Relaxed structures: CsGaH4

The amount of Sn in CsGaH4 was varied, by putting it in place of one Ga atom in cells of 48 and 24 atoms. In each cell the atoms and the lattice relaxed.

CsGaH4 (Pnma), relaxed in PBEsol:
{"group": "Pnma", "cell": {"a": 9.864, "b": 5.744, "c": 7.755}, "sites": [["Cs", "4c", 0.1864, 0.25, 0.1623], ["Ga", "4c", 0.0572, 0.25, 0.6983], ["H", "4c", 0.093, 0.75, 0.3763], ["H", "4c", 0.1709, 0.25, 0.5523], ["H", "8d", 0.0787, 0.0254, 0.8178]]}

CsGaH4 (Pnma), relaxed in r2SCAN+D3(BJ):
{"group": "Pnma", "cell": {"a": 9.946, "b": 5.797, "c": 7.791}, "sites": [["Cs", "4c", 0.1872, 0.25, 0.1627], ["Ga", "4c", 0.0562, 0.25, 0.698], ["H", "4c", 0.0914, 0.75, 0.3771], ["H", "4c", 0.1687, 0.25, 0.5542], ["H", "8d", 0.0769, 0.0288, 0.8161]]}

Sn substituting for Ga in CsGaH4 (Pnma), 12.5% Sn, spin-polarized, relaxed in r2SCAN:
48
Lattice="-0.0262 5.8172 7.9129 -0.0262 -5.8172 7.9129 10.1173 0 -0.0332" pbc="T T T"
H 9.336 -0.156 1.435
Ga 9.653 -1.426 2.34
H 4.301 -0.195 2.488
H 1.066 -1.403 2.787
Cs 6.973 1.454 2.755
H 8.671 -1.443 3.584
H 2.091 1.454 4.362
Sn 0.341 1.454 5.062
Cs 3.138 -1.486 5.174
H 5.816 -3.08 5.403
H 8.629 1.454 5.446
H 5.758 0.167 5.466
H 5.758 2.742 5.466
H 0.688 0.133 6.193
H 0.688 2.776 6.193
Ga 5.521 -4.363 6.3
H 0.744 -3.074 6.444
Ga 5.478 1.454 6.363
H 3.991 -4.363 6.711
Cs 8.103 -1.465 6.693
Cs 8.103 4.374 6.693
H 3.952 1.454 6.796
H 6.5 -4.363 7.544
H 6.464 1.454 7.6
H 3.565 -1.443 8.263
H 3.565 4.351 8.263
H 6.084 -1.431 9.073
Cs 1.912 1.454 9.101
H 6.084 4.34 9.073
Cs 1.941 -4.363 9.151
H 9.31 -2.752 9.348
H 9.358 -0.182 9.365
H 9.358 3.09 9.365
Ga 4.558 -1.433 9.498
Ga 4.558 4.342 9.498
Ga 9.627 -1.482 10.253
H 4.275 -2.713 10.401
H 4.266 -0.141 10.384
H 4.266 3.05 10.384
Cs 7.001 1.454 10.62
H 1.04 -1.506 10.7
H 8.645 -1.466 11.497
H 1.364 1.454 12.205
Cs 3.112 -1.422 13.087
H 8.989 1.454 13.053
H 5.79 0.171 13.316
Ga 0.409 1.454 13.47
H 0.718 0.166 14.357

Sn substituting for Ga in CsGaH4 (Pnma), 12.5% Sn, spin-polarized, relaxed in PBEsol:
48
Lattice="-0.0212 5.6722 7.7869 -0.0212 -5.6722 7.7869 9.9352 0 -0.0268" pbc="T T T"
H 9.166 -0.094 1.41
Ga 9.497 -1.362 2.33
H 4.209 -0.161 2.478
H 1.11 -1.336 2.743
Cs 6.844 1.418 2.72
H 8.521 -1.379 3.59
H 2.055 1.418 4.232
Sn 0.307 1.418 4.934
Cs 3.079 -1.443 5.083
H 5.724 -2.964 5.296
H 8.408 1.418 5.328
H 5.678 0.122 5.351
H 5.678 2.714 5.351
H 0.656 0.095 6.075
H 0.656 2.742 6.075
Ga 5.414 -4.254 6.194
Ga 5.387 1.418 6.248
H 0.741 -2.958 6.361
H 3.865 -4.254 6.572
Cs 7.96 -1.428 6.616
H 3.839 1.418 6.648
Cs 7.96 4.264 6.616
H 6.373 -4.254 7.463
H 6.356 1.418 7.511
H 3.521 -1.398 8.097
H 3.521 4.234 8.097
Cs 1.882 1.418 8.934
Cs 1.923 -4.254 8.989
H 6.038 -1.389 8.972
H 6.038 4.225 8.972
H 9.145 -2.742 9.197
H 9.2 -0.16 9.231
H 9.2 2.996 9.231
Ga 4.492 -1.389 9.36
Ga 4.492 4.225 9.36
Ga 9.476 -1.474 10.117
H 4.185 -0.088 10.245
H 4.185 2.924 10.245
H 4.188 -2.675 10.265
H 1.089 -1.501 10.53
Cs 6.895 1.418 10.472
H 8.5 -1.458 11.377
H 1.326 1.418 11.969
Cs 3.058 -1.394 12.87
H 8.773 1.418 12.889
H 5.703 0.128 13.083
Ga 0.395 1.418 13.26
H 0.72 0.122 14.148

Sn substituting for Ga in CsGaH4 (Pnma), 12.5% Sn, spin-polarized, relaxed in r2SCAN+D3(BJ):
48
Lattice="-0.0255 5.7354 7.8155 -0.0255 -5.7354 7.8155 10.0487 0 -0.0321" pbc="T T T"
H 9.282 -0.135 1.41
Ga 9.595 -1.406 2.313
H 4.275 -0.179 2.47
Cs 6.93 1.434 2.719
H 1.075 -1.387 2.759
H 8.609 -1.425 3.553
H 2.084 1.434 4.307
Sn 0.335 1.434 5.001
Cs 3.11 -1.47 5.109
H 5.77 -3.02 5.328
H 5.718 0.148 5.383
H 8.558 1.434 5.387
H 5.718 2.72 5.383
H 0.678 0.113 6.132
H 0.678 2.755 6.132
Ga 5.476 -4.302 6.224
Ga 5.437 1.434 6.279
H 0.733 -3.014 6.374
H 3.947 -4.302 6.632
Cs 8.045 -1.446 6.613
Cs 8.045 4.314 6.613
H 3.911 1.434 6.707
H 6.454 -4.302 7.466
H 6.421 1.434 7.516
H 3.542 -1.425 8.148
H 3.542 4.292 8.148
Cs 1.938 -4.302 9.032
H 6.059 -1.412 8.961
Cs 1.901 1.434 8.975
H 6.059 4.28 8.961
H 9.256 -2.732 9.226
H 9.3 -0.165 9.238
H 9.3 3.033 9.238
Ga 4.533 -1.412 9.382
Ga 4.533 4.28 9.382
Ga 9.569 -1.462 10.129
H 4.249 -2.689 10.285
H 4.242 -0.119 10.263
H 4.242 2.987 10.263
Cs 6.961 1.434 10.493
H 1.05 -1.481 10.574
H 8.584 -1.443 11.368
H 1.353 1.434 12.04
Cs 3.085 -1.398 12.924
H 8.91 1.434 12.892
H 5.745 0.153 13.144
Ga 0.399 1.434 13.304
H 0.707 0.147 14.19

Sn substituting for Ga in CsGaH4 (Pnma), 25% Sn, relaxed in r2SCAN:
24
Lattice="0 5.8251 0 0.0197 0 7.9639 10.3506 0 0.0222" pbc="T T T"
H 3.402 4.369 0.582
H 5.994 4.369 1.073
Cs 1.811 1.456 1.614
H 9.451 3.088 1.562
H 9.451 5.649 1.562
Ga 4.535 4.369 1.691
Ga 9.713 4.369 2.484
H 4.355 3.083 2.615
H 4.355 5.655 2.615
Cs 7.097 1.456 2.767
H 0.876 4.369 2.928
H 8.66 4.369 3.671
H 9.906 1.456 4.276
H 2.064 1.456 4.726
Cs 3.459 4.369 5.417
H 6.058 0.178 5.569
H 6.058 2.735 5.569
H 0.573 3.958 5.648
H 0.573 4.779 5.648
Sn 0.567 1.456 5.721
Ga 5.838 1.456 6.494
Cs 8.312 4.369 6.902
H 4.374 1.456 7.088
H 6.963 1.456 7.613

Sn substituting for Ga in CsGaH4 (Pnma), 25% Sn, relaxed in PBEsol:
24
Lattice="0 5.6712 0 -0.029 0 7.7965 10.1751 0 -0.0411" pbc="T T T"
H 3.275 4.253 0.52
H 5.889 4.253 0.996
Cs 1.756 1.418 1.545
H 9.276 2.967 1.49
H 9.276 5.54 1.49
Ga 4.425 4.253 1.624
Ga 9.549 4.253 2.422
H 4.248 2.961 2.556
H 4.248 5.545 2.556
Cs 6.952 1.418 2.678
H 0.904 4.253 2.905
H 8.497 4.253 3.62
H 9.737 1.418 3.962
H 2.038 1.418 4.629
Cs 3.347 4.253 5.268
H 5.928 0.133 5.393
H 5.928 2.703 5.393
Sn 0.481 1.418 5.541
H 0.517 3.824 5.526
H 0.517 4.682 5.526
Ga 5.71 1.418 6.326
Cs 8.159 4.253 6.73
H 4.242 1.418 6.931
H 6.856 1.418 7.437

Sn substituting for Ga in CsGaH4 (Pnma), 25% Sn, relaxed in r2SCAN+D3(BJ):
24
Lattice="0 5.7615 0 0.0042 0 7.8372 10.2567 0 0.0019" pbc="T T T"
H 3.332 4.321 0.549
H 5.934 4.321 0.992
H 9.382 3.042 1.516
H 9.382 5.6 1.516
Cs 1.809 1.44 1.564
Ga 4.487 4.321 1.632
Ga 9.64 4.321 2.439
H 4.322 3.037 2.559
H 4.322 5.605 2.559
Cs 7.033 1.44 2.713
H 0.892 4.321 2.913
H 8.575 4.321 3.614
H 9.802 1.44 4.145
H 2.043 1.44 4.659
Cs 3.401 4.321 5.307
H 5.966 0.165 5.462
H 5.966 2.716 5.462
Sn 0.529 1.44 5.626
H 0.553 3.909 5.592
H 0.553 4.734 5.592
Ga 5.762 1.44 6.392
Cs 8.218 4.321 6.774
H 4.313 1.44 7.017
H 6.913 1.44 7.48
